Relaxed structures from a DFT study of Sb on Te's site in GeTe (R3m)

They can include metastable forms and reference structures, such as a clean host or a free molecule. Learned potentials proposed many of the starting structures, and made any amorphous part.

A periodic cell (Ge25SbTe24, charge -1), relaxed in r2SCAN+rVV10:
50
Lattice="0 0 -10.8076 10.4285 6.0209 -3.6025 0 -12.0418 -3.6025" pbc="T T T"
Ge 10.411 -1.181 -14.455
Ge 8.383 -4.864 -14.396
Te 0.023 -9.623 -12.951
Te 2.105 -6.012 -12.961
Te 4.184 -2.394 -12.967
Te 8.365 -2.397 -12.954
Te 6.283 1.223 -12.968
Te 8.374 4.833 -12.957
Te 6.27 -6.013 -12.946
Ge 4.164 -7.25 -10.865
Ge 8.391 -7.19 -10.915
Ge 10.413 -3.688 -10.916
Ge 2.068 -3.61 -10.866
Ge 6.224 -3.608 -10.897
Ge 4.15 -0.018 -10.862
Ge 8.334 -0.01 -10.861
Ge 6.221 3.59 -10.86
Ge 1.993 -10.889 -10.786
Ge 10.403 3.675 -10.794
Te 6.279 -8.415 -9.36
Te 4.193 -4.809 -9.369
Te 8.364 -4.801 -9.367
Te 6.279 -1.192 -9.352
Te 4.192 2.418 -9.366
Sb 0.002 -12.039 -9.275
Te 2.098 -8.42 -9.344
Te 0.02 -4.789 -9.348
Te 2.106 -1.191 -9.347
Te 8.355 2.418 -9.339
Ge 2.059 -6.032 -7.262
Ge 6.253 -6.03 -7.267
Ge 10.415 -6.027 -7.265
Ge 4.183 -2.437 -7.254
Ge 8.335 -2.43 -7.261
Ge 6.233 1.211 -7.261
Ge 10.414 1.179 -7.293
Te 0.023 -7.219 -5.759
Te 4.199 -7.212 -5.764
Te 2.107 -3.595 -5.753
Te 8.367 0.012 -5.765
Te 6.293 -3.611 -5.743
Te 4.189 0 -5.745
Ge 2.056 -8.443 -3.663
Ge 4.152 -4.821 -3.663
Ge 2.002 -1.173 -3.716
Ge 6.229 -1.223 -3.66
Ge 4.168 2.408 -3.689
Ge 8.332 2.409 -3.666
Te 0.02 -2.396 -2.163
Te 2.113 1.218 -2.163

A periodic cell (Ge50SbTe49, charge -1), relaxed in r2SCAN+rVV10:
100
Lattice="10.4285 -6.0209 -7.205 0 12.0418 -7.205 10.4285 6.0209 7.205" pbc="T T T"
Ge 8.42 7.123 -10.771
Ge 12.439 7.123 -10.771
Ge 10.431 3.643 -10.744
Te 10.425 -1.14 -9.36
Te 6.25 6.077 -9.36
Te 14.597 6.079 -9.361
Te 4.169 9.683 -9.366
Te 8.337 9.68 -9.361
Te 12.509 9.682 -9.364
Te 16.678 9.684 -9.366
Te 8.332 2.461 -9.347
Te 12.515 2.46 -9.346
Sb 10.427 6.054 -9.263
Ge 8.395 4.778 -7.259
Ge 12.447 4.783 -7.262
Ge 10.427 8.269 -7.305
Ge 10.428 1.139 -7.235
Ge 6.253 8.369 -7.235
Ge 14.604 8.369 -7.239
Ge 4.162 11.988 -7.227
Ge 8.356 11.977 -7.237
Ge 12.503 11.977 -7.238
Ge 16.695 11.987 -7.229
Te 10.423 -3.567 -5.75
Te 8.334 0.051 -5.761
Te 12.511 0.052 -5.761
Te 6.253 3.665 -5.765
Te 10.421 3.66 -5.75
Te 14.59 3.67 -5.767
Te 4.162 7.279 -5.767
Te 8.34 7.273 -5.769
Te 12.505 7.272 -5.772
Te 16.685 7.282 -5.765
Te 2.075 10.894 -5.758
Te 6.25 10.893 -5.76
Te 10.424 10.892 -5.757
Te 14.596 10.891 -5.763
Te 18.768 10.893 -5.757
Ge 16.681 2.363 -3.653
Ge 10.427 13.169 -3.679
Ge 6.262 -1.273 -3.638
Ge 10.429 -1.273 -3.632
Ge 14.597 -1.271 -3.639
Ge 4.17 2.36 -3.645
Ge 8.336 2.353 -3.632
Ge 12.52 2.355 -3.636
Ge 2.088 5.974 -3.628
Ge 6.252 5.956 -3.639
Ge 10.429 5.979 -3.642
Ge 14.606 5.959 -3.644
Ge 18.775 5.975 -3.629
Ge 4.168 9.583 -3.622
Ge 8.348 9.586 -3.634
Ge 12.511 9.585 -3.636
Ge 16.692 9.583 -3.624
Ge 6.248 13.187 -3.64
Ge 14.61 13.185 -3.638
Te 2.079 1.261 -2.161
Te 6.25 1.262 -2.166
Te 10.424 1.259 -2.16
Te 14.595 1.265 -2.17
Te 18.764 1.263 -2.167
Te 4.164 4.877 -2.163
Te 8.339 4.876 -2.166
Te 12.508 4.878 -2.169
Te 16.679 4.88 -2.163
Te 6.252 8.48 -2.164
Te 10.425 8.488 -2.16
Te 14.596 8.482 -2.166
Te 8.339 12.096 -2.175
Te 12.505 12.093 -2.173
Te 10.422 15.712 -2.165
Ge 2.082 3.545 -0.022
Ge 6.24 3.55 -0.041
Ge 14.618 3.549 -0.043
Ge 18.781 3.544 -0.027
Ge 10.432 3.556 -0.038
Ge 4.171 7.187 -0.028
Ge 8.341 7.183 -0.026
Ge 12.52 7.184 -0.027
Ge 16.689 7.183 -0.032
Ge 6.242 10.775 -0.031
Ge 10.429 10.823 -0.024
Ge 14.616 10.775 -0.033
Ge 8.354 14.404 -0.027
Ge 12.506 14.405 -0.03
Ge 10.427 18.001 -0.034
Te 4.173 2.464 1.442
Te 8.335 2.472 1.434
Te 12.511 2.471 1.435
Te 16.676 2.463 1.441
Te 6.252 6.081 1.445
Te 10.425 6.083 1.445
Te 14.594 6.081 1.443
Te 8.342 9.701 1.441
Te 12.505 9.7 1.441
Te 10.426 13.305 1.451
Ge 8.344 4.761 3.567
Ge 12.514 4.76 3.569
Ge 10.428 8.376 3.57

A periodic cell (Ge50SbTe49, charge -1), relaxed in r2SCAN+rVV10:
100
Lattice="10.4285 -6.0209 -7.205 0 12.0418 -7.205 10.4285 6.0209 7.205" pbc="T T T"
Ge 10.425 3.702 -10.756
Ge 8.419 7.189 -10.761
Ge 12.433 7.188 -10.762
Te 10.424 -1.202 -9.367
Te 8.337 2.417 -9.361
Te 12.514 2.416 -9.363
Te 6.26 6.019 -9.366
Te 14.594 6.018 -9.366
Te 4.166 9.631 -9.374
Te 8.341 9.638 -9.366
Te 12.511 9.638 -9.365
Te 16.685 9.631 -9.374
Sb 10.426 6.031 -9.256
Ge 8.396 4.841 -7.259
Ge 12.457 4.84 -7.259
Ge 10.426 8.323 -7.279
Ge 10.426 1.207 -7.234
Ge 6.256 8.429 -7.235
Ge 14.597 8.427 -7.233
Te 10.427 -3.616 -5.759
Te 8.343 -0.004 -5.772
Te 12.509 -0.006 -5.773
Te 6.255 3.617 -5.774
Te 10.427 3.613 -5.77
Te 14.597 3.616 -5.775
Te 4.172 7.227 -5.772
Te 8.341 7.213 -5.772
Te 12.511 7.213 -5.77
Te 16.684 7.227 -5.773
Te 2.08 10.838 -5.758
Te 6.253 10.837 -5.771
Te 10.427 10.832 -5.773
Te 14.6 10.837 -5.772
Te 18.773 10.838 -5.758
Ge 10.426 13.206 -3.67
Ge 6.257 -1.213 -3.63
Ge 10.425 -1.209 -3.615
Ge 14.593 -1.212 -3.629
Ge 4.182 2.415 -3.648
Ge 8.334 2.409 -3.63
Ge 12.517 2.408 -3.632
Ge 16.67 2.413 -3.647
Ge 2.076 6.036 -3.625
Ge 6.248 6.014 -3.633
Ge 10.425 6.018 -3.625
Ge 14.605 6.014 -3.632
Ge 18.774 6.038 -3.626
Ge 4.169 9.637 -3.617
Ge 8.347 9.636 -3.639
Ge 12.507 9.636 -3.638
Ge 16.682 9.637 -3.618
Ge 6.243 13.242 -3.63
Ge 14.61 13.242 -3.632
Te 2.09 1.206 -2.173
Te 6.256 1.204 -2.169
Te 10.427 1.206 -2.163
Te 14.595 1.205 -2.168
Te 18.763 1.207 -2.171
Te 4.166 4.819 -2.171
Te 8.336 4.818 -2.168
Te 12.517 4.818 -2.168
Te 16.689 4.818 -2.17
Te 6.261 8.427 -2.168
Te 10.427 8.425 -2.17
Te 14.593 8.426 -2.167
Te 8.34 12.036 -2.177
Te 12.514 12.038 -2.178
Te 10.426 15.638 -2.176
Ge 4.158 0.004 -0.018
Ge 8.358 -0.011 -0.018
Ge 12.493 -0.011 -0.017
Ge 16.694 0.004 -0.019
Ge 2.084 3.598 -0.017
Ge 6.236 3.604 -0.029
Ge 10.424 3.616 -0.028
Ge 14.617 3.605 -0.028
Ge 18.767 3.6 -0.015
Ge 4.167 7.24 -0.022
Ge 8.337 7.231 -0.022
Ge 12.511 7.229 -0.021
Ge 16.683 7.241 -0.021
Ge 6.241 10.836 -0.025
Ge 14.609 10.836 -0.025
Ge 10.426 10.861 -0.032
Ge 8.347 14.457 -0.021
Ge 12.503 14.456 -0.019
Te 4.175 2.408 1.44
Te 8.34 2.414 1.435
Te 12.512 2.415 1.434
Te 16.68 2.406 1.439
Te 6.254 6.021 1.433
Te 10.424 6.023 1.434
Te 14.598 6.022 1.434
Te 8.342 9.64 1.435
Te 12.511 9.638 1.435
Te 10.425 13.241 1.434
Ge 8.346 4.816 3.574
Ge 12.504 4.817 3.572
Ge 10.426 8.423 3.573
Ge 10.426 6.016 7.173

A periodic cell (Ge25SbTe24, charge -1), relaxed in HSE06:
50
Lattice="0 0 -10.8076 10.4285 6.0209 -3.6025 0 -12.0418 -3.6025" pbc="T T T"
Ge 10.411 -1.181 -14.453
Ge 8.38 -4.864 -14.389
Te 0.023 -9.625 -12.957
Te 2.105 -6.01 -12.965
Te 4.184 -2.393 -12.97
Te 8.368 -2.396 -12.958
Te 6.28 1.22 -12.973
Te 8.371 4.833 -12.964
Te 6.267 -6.016 -12.95
Ge 4.165 -7.247 -10.859
Ge 8.393 -7.191 -10.91
Ge 10.415 -3.689 -10.914
Ge 2.068 -3.609 -10.861
Ge 6.223 -3.609 -10.893
Ge 4.149 -0.017 -10.86
Ge 8.335 -0.011 -10.857
Ge 6.22 3.591 -10.856
Ge 10.405 3.675 -10.788
Te 2.097 -8.418 -9.351
Te 0.02 -4.791 -9.353
Te 4.19 -4.806 -9.371
Te 8.364 -4.798 -9.372
Te 2.108 -1.19 -9.353
Te 6.278 -1.192 -9.361
Te 4.192 2.416 -9.369
Sb 0 -12.038 -9.279
Te 8.351 2.417 -9.347
Ge 4.17 -9.631 -7.287
Ge 2.058 -6.032 -7.256
Ge 6.25 -6.029 -7.263
Ge 8.336 -2.424 -7.255
Ge 6.234 1.21 -7.257
Ge 10.411 1.175 -7.288
Ge 4.183 -2.433 -7.249
Ge 1.995 1.151 -7.178
Te 0.022 -7.222 -5.763
Te 4.199 -7.212 -5.766
Te 2.109 -3.597 -5.756
Te 6.291 -3.61 -5.75
Te 8.363 0.013 -5.765
Te 6.279 3.626 -5.763
Te 4.19 0.001 -5.748
Ge 2.06 -8.442 -3.655
Ge 4.154 -4.818 -3.654
Ge 2.006 -1.174 -3.712
Ge 6.232 -1.225 -3.653
Ge 8.332 2.407 -3.659
Ge 10.417 6.013 -3.662
Te 0.024 -2.401 -2.17
Te 2.113 1.218 -2.171

A periodic cell (Ge25SbTe24, net moment 1 μB), relaxed in HSE06:
50
Lattice="0 0 -10.8076 10.4285 6.0209 -3.6025 0 -12.0418 -3.6025" pbc="T T T"
Te 8.378 -7.203 -16.572
Ge 10.418 -1.187 -14.463
Ge 8.357 -4.86 -14.382
Te 0.038 -9.616 -12.963
Te 2.109 -6.004 -12.96
Te 6.268 -6.008 -12.951
Te 4.183 -2.381 -12.964
Te 8.373 -2.387 -12.975
Te 6.286 1.218 -12.96
Ge 4.175 -7.244 -10.877
Ge 8.357 -7.215 -10.886
Ge 10.388 -3.701 -10.892
Ge 2.072 -3.613 -10.857
Ge 6.215 -3.618 -10.888
Ge 4.158 -0.014 -10.859
Ge 6.216 3.59 -10.855
Ge 8.326 -0.022 -10.847
Ge 10.397 3.65 -10.78
Te 2.123 -8.417 -9.385
Te 0.029 -4.791 -9.35
Te 4.197 -4.799 -9.375
Te 8.356 -4.803 -9.37
Te 2.123 -1.182 -9.361
Te 6.282 -1.191 -9.357
Te 4.199 2.423 -9.359
Te 8.358 2.413 -9.348
Ge 2.05 -6.042 -7.256
Ge 6.247 -6.029 -7.252
Ge 4.179 -2.424 -7.259
Ge 8.335 -2.42 -7.253
Ge 6.244 1.214 -7.274
Ge 10.402 1.17 -7.286
Ge 1.993 1.15 -7.194
Te 0.03 -7.231 -5.758
Te 4.198 -7.207 -5.755
Te 2.119 -3.598 -5.77
Te 4.203 0.027 -5.781
Te 8.371 0.016 -5.772
Te 6.281 3.626 -5.765
Te 6.294 -3.599 -5.747
Sb 0.012 0.008 -5.704
Ge 2.067 -8.434 -3.653
Ge 1.987 -1.193 -3.686
Ge 6.22 -1.224 -3.653
Ge 4.162 2.403 -3.667
Ge 10.42 6.014 -3.667
Ge 4.143 -4.821 -3.645
Ge 8.331 2.405 -3.65
Te 0.015 -2.403 -2.167
Te 2.11 1.219 -2.16

A periodic cell (Ge25SbTe24, charge -1), relaxed in DD-RSH-CAM:
50
Lattice="0 0 -10.8076 10.4285 6.0209 -3.6025 0 -12.0418 -3.6025" pbc="T T T"
Ge 10.412 -1.18 -14.464
Ge 8.381 -4.863 -14.4
Te 2.104 -6.01 -12.954
Te 4.183 -2.394 -12.959
Te 6.28 1.22 -12.962
Te 8.37 4.832 -12.952
Te 0.023 -9.626 -12.946
Te 6.266 -6.017 -12.939
Te 8.367 -2.396 -12.947
Ge 4.165 -7.247 -10.87
Ge 8.394 -7.191 -10.921
Ge 10.416 -3.688 -10.925
Ge 2.068 -3.608 -10.872
Ge 6.224 -3.609 -10.904
Ge 4.15 -0.016 -10.871
Ge 8.336 -0.01 -10.868
Ge 6.22 3.592 -10.867
Ge 10.405 3.675 -10.799
Te 4.19 -4.806 -9.36
Te 8.363 -4.799 -9.361
Te 4.191 2.415 -9.358
Sb 0 -12.039 -9.268
Te 2.096 -8.418 -9.34
Te 0.019 -4.791 -9.342
Te 2.107 -1.191 -9.342
Te 6.277 -1.193 -9.35
Te 8.35 2.416 -9.336
Ge 4.171 -9.631 -7.298
Ge 2.059 -6.032 -7.268
Ge 6.251 -6.029 -7.274
Ge 4.184 -2.432 -7.26
Ge 8.337 -2.423 -7.266
Ge 6.235 1.211 -7.268
Ge 10.412 1.175 -7.299
Ge 1.996 1.151 -7.189
Te 0.021 -7.223 -5.752
Te 4.198 -7.212 -5.756
Te 8.362 0.012 -5.754
Te 6.279 3.625 -5.752
Te 2.108 -3.597 -5.745
Te 6.29 -3.61 -5.739
Te 4.189 0 -5.737
Ge 2.061 -8.441 -3.666
Ge 4.155 -4.818 -3.665
Ge 2.006 -1.174 -3.723
Ge 6.233 -1.224 -3.664
Ge 8.333 2.408 -3.67
Ge 10.418 6.013 -3.673
Te 0.023 -2.401 -2.159
Te 2.112 1.217 -2.16

A periodic cell (Ge25SbTe24, net moment 1 μB), relaxed in DD-RSH-CAM:
50
Lattice="0 0 -10.8076 10.4285 6.0209 -3.6025 0 -12.0418 -3.6025" pbc="T T T"
Te 8.377 -7.204 -16.561
Ge 10.419 -1.187 -14.474
Ge 8.358 -4.86 -14.393
Te 0.037 -9.617 -12.952
Te 4.182 -2.381 -12.953
Te 8.372 -2.387 -12.964
Te 2.108 -6.005 -12.949
Te 6.267 -6.008 -12.94
Te 6.285 1.218 -12.949
Ge 4.176 -7.243 -10.888
Ge 8.357 -7.214 -10.897
Ge 10.388 -3.7 -10.903
Ge 2.073 -3.612 -10.869
Ge 6.215 -3.617 -10.899
Ge 4.159 -0.014 -10.87
Ge 8.326 -0.021 -10.858
Ge 6.216 3.59 -10.866
Ge 10.398 3.651 -10.791
Te 2.122 -8.418 -9.374
Te 4.196 -4.8 -9.364
Te 8.356 -4.804 -9.359
Sb 0.011 -12.034 -9.295
Te 0.028 -4.791 -9.339
Te 2.122 -1.183 -9.35
Te 6.281 -1.192 -9.346
Te 4.199 2.422 -9.348
Te 8.357 2.412 -9.337
Ge 2.051 -6.042 -7.267
Ge 6.248 -6.029 -7.263
Ge 4.18 -2.423 -7.27
Ge 8.336 -2.42 -7.264
Ge 6.245 1.215 -7.285
Ge 10.403 1.171 -7.297
Ge 1.994 1.151 -7.205
Te 2.118 -3.599 -5.759
Te 4.202 0.026 -5.77
Te 8.37 0.016 -5.761
Te 6.28 3.626 -5.754
Te 0.029 -7.231 -5.747
Te 4.197 -7.207 -5.744
Te 6.293 -3.6 -5.736
Ge 2.068 -8.434 -3.664
Ge 4.144 -4.821 -3.656
Ge 1.988 -1.193 -3.697
Ge 6.221 -1.224 -3.664
Ge 4.162 2.403 -3.678
Ge 8.332 2.405 -3.661
Ge 10.421 6.015 -3.677
Te 0.015 -2.403 -2.156
Te 2.109 1.218 -2.149
